Trigonal Ge4Se3S from first principles

Ge4Se3S was built from GeTe (R3m) by replacing Te by S, then replacing 75% of the S by Se in an ordered pattern.

Our DFT code relaxed the cell in rVV10, with our DFT code's soft PAW datasets, plane waves to 420 eV, Gaussian smearing of 0.02 eV. That geometry also served for GLLB-SC (GPAW) and LDA (Quantum ESPRESSO).

Computing times, on virtual CPUs of a shared Intel Xeon (Granite Rapids) server
Method | k-points | One run
rVV10 (our DFT code) | 5×5×5 | 93 s on 1 CPU
LDA (Quantum ESPRESSO) | 5×5×5 | not given
GLLB-SC (GPAW) | 5×5×5 | not given
G0W0@PBE (VASP) | 2×2×2 | not given
One run is the wall time to compute the 8-atom cell from scratch, at fixed geometry with those k-points, plus any analysis of its bands, orbitals and charges, which differs between methods.

The formation energy's elemental references include the S8 molecule. The geometry comes from the rVV10 functional, which tends to make lattice constants too large, by up to about 3%.

Trigonal, R3m (No. 160, hexagonal axes), with a = 7.946 Å, c = 10.556 Å
Ge 9b (0.1724, 0.3448, 0.3247), 3a (0, 0, 0.9911)
Se 9b (0.3341, 0.1671, 0.1934)
S 3a (0, 0, 0.5388)

Band gap (eV): rVV10 gives 0.44, GLLB-SC gives 0.77, LDA gives 0.39
Formation energy (eV/atom): rVV10 gives −0.309
Volume per atom (Å³): rVV10 gives 24.05
Bulk modulus (GPa): rVV10 gives 38
Harmonic-mean electron mass (m_e): rVV10 gives 0.344, GLLB-SC gives 0.327, LDA gives 0.431
Harmonic-mean hole mass (m_e): rVV10 gives 0.20, GLLB-SC gives 0.21, LDA gives 0.19
Shear modulus (GPa): rVV10 gives 22

In rVV10 the gap is direct in this ordered cell; the valence edge is mainly Se p and Ge s.

The polar vibrations of monochalcogenides of Ge, Sn or Pb are sensitive to the pseudopotential, the basis and, with a narrow gap or none, the k-mesh. Under one functional, two programs can differ on them by tens of cm⁻¹, and even on whether the cell is stable, so a difference between methods needn't come from the functional. At 0 K, rVV10 finds no imaginary vibration at the zone centre. Its rVV10 energy of mixing from GeS and GeSe in the R3m structure is +4 meV/atom.